Computed properties of Al7P2AsSb4 (R3m)

The starting structure is that of AlSb (F-43m), with 1/7 of the Sb replaced by As and 2/7 of the Sb replaced by P in one ordered arrangement.

r2SCAN: meta-GGA DFT (VASP), gave the structure
G0W0@HSE06: many-body GW (VASP), at the r2SCAN geometry
PBEsol: plane-wave DFT (VASP), relaxed for itself

Computing times, on virtual CPUs of a shared Intel Xeon server
Method | k-points | One run
r2SCAN (VASP) | 7×7×7 | 2.8 min on 6 CPUs
PBEsol (VASP) | 7×7×7 | 3.7 min on 2 CPUs
MS1 (VASP) | 7×7×7 | 7.8 min on 2 CPUs
HSE12s (VASP) | 4×4×4 | 14 min on 16 CPUs
HSE06 (VASP) | 4×4×4 | 13 min on 16 CPUs
G0W0@HSE06 (VASP) | 3×3×3 | 2.1 h on 16 CPUs
One run is the wall time to compute the 14-atom cell from scratch, at fixed geometry with those k-points, plus any analysis of its bands, orbitals and charges, which differs between methods.

The G0W0@HSE06 k-mesh misses a band edge, which was reached by a step of 0.34 eV along the r2SCAN bands. Spin-orbit coupling is left out of the properties listed below, though the crystal holds Sb. The formation energy's elemental references include orthorhombic P.

data_Al7P2AsSb4
_symmetry_space_group_name_H-M 'R3m'
_symmetry_Int_Tables_number 160
_cell_length_a 4.175
_cell_length_b 4.175
_cell_length_c 71.856
_cell_angle_alpha 90
_cell_angle_beta 90
_cell_angle_gamma 120
loop_
_atom_site_label
_atom_site_fract_x
_atom_site_fract_y
_atom_site_fract_z
Al1 0 0 0.0062
Al2 0 0 0.2886
Al3 0 0 0.571
Al4 0 0 0.8533
Al5 0 0 0.142
Al6 0 0 0.4243
Al7 0 0 0.7153
P1 0 0 0.7483
P2 0 0 0.0392
As1 0 0 0.1762
Sb1 0 0 0.3256
Sb2 0 0 0.608
Sb3 0 0 0.8905
Sb4 0 0 0.4614

Band gap (eV): r2SCAN gives 0.75, G0W0@HSE06 gives 1.39, PBEsol gives 0.34
Formation energy (eV/atom): r2SCAN gives −0.374, PBEsol gives −0.221
Volume per atom (Å³): r2SCAN gives 25.83, PBEsol gives 25.71
Harmonic-mean hole mass (m_e): r2SCAN gives 0.29, PBEsol gives 0.26

In r2SCAN the gap is direct; the valence edge is mainly Sb p; the conduction edge is mainly Al s and P s.

At 0 K, the machine-learned potential PET-MAD-S 1.6 finds no imaginary vibration in a supercell of 56 atoms.